Relaxed structures: Ga2Al3As4Sb

Films of Ga2Al3As4Sb with (010) faces were cut to different thicknesses. Each has the bulk's composition, and bare surfaces. Indices refer to the conventional cell of the ordered crystal (Imm2). On the tetragonal axes of the simpler crystal in which Al and Ga aren't told apart, (010) is of the type {100}. The in-plane lattice was held at the bulk's, and all atoms relaxed.

The (010) surface of Ga2Al3As4Sb (Imm2), 4.1 Å film, relaxed in HSE06:
20
Lattice="4.0896 0 0 0 28.8271 0 0 0 15.0414" pbc="T T F"
Sb 0 19.043 5.687
As 0 13.159 6.162
As 0 7.311 6.381
As 0 24.759 6.46
As 0 1.723 6.662
Al 2.045 20.06 6.938
Al 2.045 14.154 7.043
Ga 2.045 8.366 7.241
Ga 0 17.069 7.387
Al 2.045 25.7 7.407
Al 0 11.287 7.635
Ga 2.045 2.655 7.654
Ga 0 22.779 7.801
Al 0 28.567 7.999
Al 0 5.646 8.104
As 2.045 16.136 8.38
As 2.045 10.345 8.582
As 2.045 21.724 8.66
As 2.045 27.572 8.879
Sb 2.045 4.629 9.354

The (010) surface of Ga2Al3As4Sb (Imm2), 4.1 Å film, relaxed in PBEsol:
20
Lattice="4.0808 0 0 0 28.723 0 0 0 15.0414" pbc="T T F"
Sb 0 18.963 5.829
As 0 13.066 6.086
As 0 7.418 6.356
As 0 24.727 6.371
As 0 1.619 6.618
Al 2.04 14.032 7.023
Al 2.04 20.002 7.068
Ga 2.04 8.416 7.284
Al 2.04 25.619 7.392
Ga 0 16.934 7.454
Ga 2.04 2.572 7.588
Al 0 11.258 7.649
Ga 0 22.778 7.757
Al 0 5.641 7.974
Al 0 28.394 8.018
As 2.04 15.98 8.423
As 2.04 10.365 8.67
As 2.04 21.779 8.686
As 2.04 27.427 8.955
Sb 2.04 4.602 9.212

The (010) surface of Ga2Al3As4Sb (Imm2), 4.1 Å film, relaxed in r2SCAN:
20
Lattice="4.0854 0 0 0 28.7891 0 0 0 15.0414" pbc="T T F"
Sb 0 19.05 5.627
As 0 7.221 6.337
As 0 13.177 6.267
As 0 24.644 6.522
As 0 1.816 6.669
Al 2.043 20.032 6.912
Al 2.043 14.183 7.111
Ga 2.043 8.284 7.177
Ga 0 17.111 7.361
Al 2.043 25.624 7.411
Al 0 11.23 7.63
Ga 2.043 2.717 7.68
Ga 0 22.679 7.865
Al 0 28.577 7.93
Al 0 5.637 8.13
As 2.043 16.21 8.373
As 2.043 10.25 8.519
As 2.043 21.616 8.705
As 2.043 27.572 8.774
Sb 2.043 4.656 9.414

The (010) surface of Ga2Al3As4Sb (Imm2), 6.1 Å film, relaxed in HSE06:
30
Lattice="4.0896 0 0 0 28.8271 0 0 0 17.0828" pbc="T T F"
Sb 0 18.694 6.105
As 0 1.23 6.319
As 0 7.358 6.315
As 0 13.006 6.319
As 0 24.469 6.297
Ga 2.045 2.463 6.872
Ga 2.045 8.57 6.916
Al 2.045 14.191 6.919
Al 2.045 20.083 6.879
Al 2.045 25.66 6.895
Al 0 0.087 8.541
Sb 2.045 4.531 8.541
Al 0 6.219 8.541
As 2.045 10.418 8.541
Al 0 11.856 8.541
As 2.045 16.032 8.541
Ga 0 17.495 8.541
As 2.045 21.881 8.541
Ga 0 23.34 8.541
As 2.045 27.479 8.541
Ga 2.045 2.463 10.21
Ga 2.045 8.57 10.167
Al 2.045 14.191 10.164
Al 2.045 20.083 10.204
Al 2.045 25.66 10.188
As 0 1.23 10.764
As 0 7.358 10.768
As 0 13.006 10.764
As 0 24.469 10.785
Sb 0 18.694 10.978

The (010) surface of Ga2Al3As4Sb (Imm2), 6.1 Å film, relaxed in PBEsol:
30
Lattice="4.0808 0 0 0 28.723 0 0 0 17.0828" pbc="T T F"
Sb 0 18.605 6.103
As 0 1.23 6.312
As 0 7.334 6.303
As 0 12.942 6.305
As 0 24.361 6.292
Ga 2.04 2.451 6.897
Ga 2.04 8.536 6.931
Al 2.04 14.127 6.934
Al 2.04 19.997 6.899
Al 2.04 25.557 6.911
Al 0 0.113 8.541
Sb 2.04 4.533 8.541
Al 0 6.232 8.541
As 2.04 10.39 8.541
Al 0 11.832 8.541
As 2.04 15.986 8.541
Ga 0 17.449 8.541
As 2.04 21.816 8.541
Ga 0 23.277 8.541
As 2.04 27.394 8.541
Al 2.04 14.127 10.148
Ga 2.04 2.451 10.185
Ga 2.04 8.536 10.152
Al 2.04 19.997 10.184
Al 2.04 25.557 10.172
As 0 1.23 10.77
As 0 7.334 10.779
As 0 12.942 10.778
As 0 24.361 10.791
Sb 0 18.605 10.98

The (010) surface of Ga2Al3As4Sb (Imm2), 6.1 Å film, relaxed in r2SCAN:
30
Lattice="4.0854 0 0 0 28.7891 0 0 0 17.0828" pbc="T T F"
Sb 0 18.667 6.103
As 0 1.224 6.324
As 0 7.359 6.318
As 0 12.998 6.322
As 0 24.429 6.3
Ga 2.043 2.45 6.877
Ga 2.043 8.562 6.919
Al 2.043 14.182 6.911
Al 2.043 20.063 6.869
Al 2.043 25.62 6.886
Al 0 0.075 8.541
Sb 2.043 4.521 8.541
Al 0 6.215 8.541
As 2.043 10.406 8.541
Al 0 11.843 8.541
As 2.043 16.015 8.541
Ga 0 17.476 8.541
As 2.043 21.849 8.541
Ga 0 23.306 8.541
As 2.043 27.43 8.541
Ga 2.043 2.45 10.206
Ga 2.043 8.562 10.164
Al 2.043 14.182 10.172
Al 2.043 20.063 10.214
Al 2.043 25.62 10.197
As 0 1.224 10.759
As 0 7.359 10.765
As 0 12.998 10.761
As 0 24.429 10.783
Sb 0 18.667 10.98

The (010) surface of Ga2Al3As4Sb (Imm2), 8.2 Å film, relaxed in HSE06:
40
Lattice="4.0896 0 0 0 28.8271 0 0 0 19.1242" pbc="T T F"
As 0 7.444 6.014
As 0 1.087 6.154
As 0 13.127 6.307
Sb 0 18.749 6.324
As 0 24.355 6.483
Ga 2.045 2.308 6.728
Ga 2.045 8.558 6.785
Al 2.045 14.202 7.098
Al 2.045 25.526 7.137
Al 2.045 20.028 7.289
Al 0 6.092 8.072
Sb 2.045 4.443 8.24
Al 0 11.75 8.341
Al 0 0.012 8.371
As 2.045 10.34 8.436
Ga 0 17.383 8.621
As 2.045 27.443 8.622
Ga 0 23.235 8.685
As 2.045 15.956 8.774
As 2.045 21.821 8.925
As 0 7.407 10.199
As 0 1.542 10.351
Ga 2.045 8.821 10.439
Ga 2.045 2.97 10.503
As 0 13.029 10.502
As 0 24.753 10.689
Al 2.045 14.426 10.753
Al 2.045 26.164 10.783
Sb 0 18.857 10.884
Al 2.045 20.506 11.052
Al 0 5.614 11.836
Al 0 11.112 11.987
Al 0 28.615 12.026
Ga 0 22.972 12.339
Ga 0 16.722 12.397
As 2.045 9.941 12.641
Sb 2.045 4.336 12.801
As 2.045 27.541 12.818
As 2.045 15.5 12.97
As 2.045 21.858 13.11

The (010) surface of Ga2Al3As4Sb (Imm2), 8.2 Å film, relaxed in PBEsol:
40
Lattice="4.0808 0 0 0 28.723 0 0 0 19.1242" pbc="T T F"
As 0 7.428 5.991
As 0 1.074 6.147
As 0 13.084 6.294
Sb 0 18.667 6.337
As 0 24.239 6.492
Ga 2.04 2.285 6.746
Ga 2.04 8.524 6.793
Al 2.04 14.147 7.124
Al 2.04 25.41 7.17
Al 2.04 19.938 7.334
Al 0 6.087 8.053
Sb 2.04 4.433 8.23
Al 0 11.72 8.333
Al 0 0.02 8.371
As 2.04 10.309 8.432
Ga 0 17.334 8.639
As 2.04 27.348 8.63
Ga 0 23.156 8.701
As 2.04 15.914 8.788
As 2.04 21.752 8.949
As 0 7.39 10.175
As 0 1.553 10.336
Ga 2.04 8.794 10.423
Ga 2.04 2.972 10.486
As 0 12.987 10.494
As 0 24.67 10.692
Al 2.04 14.382 10.754
Al 2.04 26.081 10.791
Sb 0 18.795 10.894
Al 2.04 20.449 11.071
Al 0 5.576 11.79
Al 0 11.049 11.954
Al 0 28.508 12
Ga 0 22.885 12.331
Ga 0 16.646 12.378
As 2.04 9.878 12.633
Sb 2.04 4.306 12.787
As 2.04 27.446 12.83
As 2.04 15.436 12.978
As 2.04 21.79 13.133

The (010) surface of Ga2Al3As4Sb (Imm2), 8.2 Å film, relaxed in r2SCAN:
40
Lattice="4.0854 0 0 0 28.7891 0 0 0 19.1242" pbc="T T F"
As 0 7.446 6.014
As 0 1.078 6.159
As 0 13.119 6.313
Sb 0 18.714 6.338
As 0 24.313 6.495
Ga 2.043 2.296 6.718
Ga 2.043 8.554 6.778
Al 2.043 14.199 7.085
Al 2.043 25.487 7.128
Al 2.043 20.009 7.283
Al 0 6.089 8.067
Sb 2.043 4.435 8.218
Al 0 11.735 8.341
Al 0 0.006 8.375
As 2.043 10.326 8.427
Ga 0 17.361 8.641
As 2.043 27.399 8.616
Ga 0 23.204 8.697
As 2.043 15.935 8.775
As 2.043 21.792 8.926
As 0 7.397 10.198
As 0 1.54 10.349
Ga 2.043 8.809 10.427
Ga 2.043 2.967 10.483
As 0 13.004 10.508
Al 2.043 14.4 10.749
As 0 24.721 10.697
Al 2.043 26.129 10.783
Sb 0 18.829 10.906
Al 2.043 20.484 11.057
Al 0 5.614 11.841
Al 0 11.093 11.996
Al 0 28.593 12.039
Ga 0 22.949 12.346
Ga 0 16.69 12.406
As 2.043 9.918 12.629
Sb 2.043 4.32 12.787
As 2.043 27.513 12.811
As 2.043 15.473 12.965
As 2.043 21.841 13.11
